Crystal record: TaZrPt2Te8 (P2/m)

TaZrPt2Te8 was modelled from TaSnPt2Se8 (P2/m; itself made from PtSe2 by substitution) by replacing Se by Te, then replacing Sn by Zr.

How was it computed?
Structure relaxed by PBEsol in the program VASP. Relaxed separately: the machine-learned potential PET-MAD-S 1.6.

Computing times, on virtual CPUs of a shared Intel Xeon server
Method | k-points | One run
PBEsol (VASP) | 6×4×5 | 2.3 min on 4 CPUs
PET-MAD-S 1.6 | n/a | under 1 s on 1 CPU
One run is the wall time to compute the 12-atom cell from scratch, at fixed geometry with those k-points, plus any analysis of its bands, orbitals and charges, which differs between methods.

A machine-learned potential finds that this structure, once disturbed, distorts and gains at least 85 meV per atom. The density of states is a broadened average over interpolated bands, and can be 20% or more from the value at the Fermi level itself.

Where are the atoms?
The crystal is monoclinic (P2/m). Its primitive cell in extended XYZ format, in Å:
12
Lattice="5.9859 0 -0.0255 0 7.8615 0 -0.0648 0 6.8136" pbc="T T T"
Te 4.295 5.96 2.182
Te 1.536 3.931 1.023
Te 4.458 0 5.705
Te 1.626 5.96 4.606
Te 4.295 1.901 2.182
Te 1.463 0 1.083
Te 4.385 3.931 5.765
Te 1.626 1.901 4.606
Zr -0.032 3.931 3.407
Ta -0.032 0 3.407
Pt 0 5.879 0
Pt 0 1.982 0

What does the calculation predict?
Method | Formation energy (eV/atom) | Volume per atom (Å³) | Bulk modulus (GPa) | Density of states within 0.4 eV of E_F (states/eV per atom)
PBEsol | −0.351 | 26.72 | n/a | 0.61
PET-MAD-S 1.6 | −0.486 | 29.24 | 29 | n/a

It has no band gap in PBEsol.

What is known of its stability?
At 0 K, PET-MAD-S 1.6 finds it unstable, with imaginary vibration at the zone centre (down to 85i cm⁻¹).